GaAl3NSb3 (Cm)

This crystal was derived from GaAl3PSb3 (Cm; itself made from AlSb by substitution) by replacing P by N.

How was it computed?
PBEsol: plane-wave DFT (VASP), gave the structure
PET-MAD-S 1.6: machine-learned potential, relaxed for itself

Computing times, on virtual CPUs of a shared server
Method | k-points | One run
PBEsol (VASP) | 9×9×5 | 2.9 min on 4 CPUs
PET-MAD-S 1.6 | n/a | under 1 s on 1 CPU
One run is the wall time to compute the 8-atom cell from scratch, at fixed geometry with those k-points, plus any analysis of its bands, orbitals and charges, which differs between methods.

A machine-learned potential finds that this structure, once disturbed, distorts and gains at least 54 meV per atom. The density of states is a broadened average over interpolated bands, and can be 20% or more from the value at the Fermi level itself.

What does the calculation predict?
Method | Formation energy (eV/atom) | Volume per atom (Å³) | Density of states at E_F (states/eV per atom)
PBEsol | −0.101 | 23.16 | 0.16
PET-MAD-S 1.6 | −0.175 | 23.43 | n/a

It has no band gap in PBEsol.

What is known of its stability?
At 0 K, PET-MAD-S 1.6 finds it unstable, with imaginary vibration at the zone centre (down to 119i cm⁻¹).

Where are the atoms?
The crystal is monoclinic, Cm (No. 8), with a = 13.339 Å, b = 3.972 Å, c = 7.123 Å, β = 100.9°. Its sites are Al 2a (0.9538, 0, 0.981), 2a (0.2731, 0, 0.828), 2a (0.5123, 0, 0.496); N 2a (0.8098, 0, 0.936); Ga 2a (0.7603, 0, 0.188); Sb 2a (0.0710, 0, 0.722), 2a (0.3108, 0, 0.439), 2a (0.5588, 0, 0.162).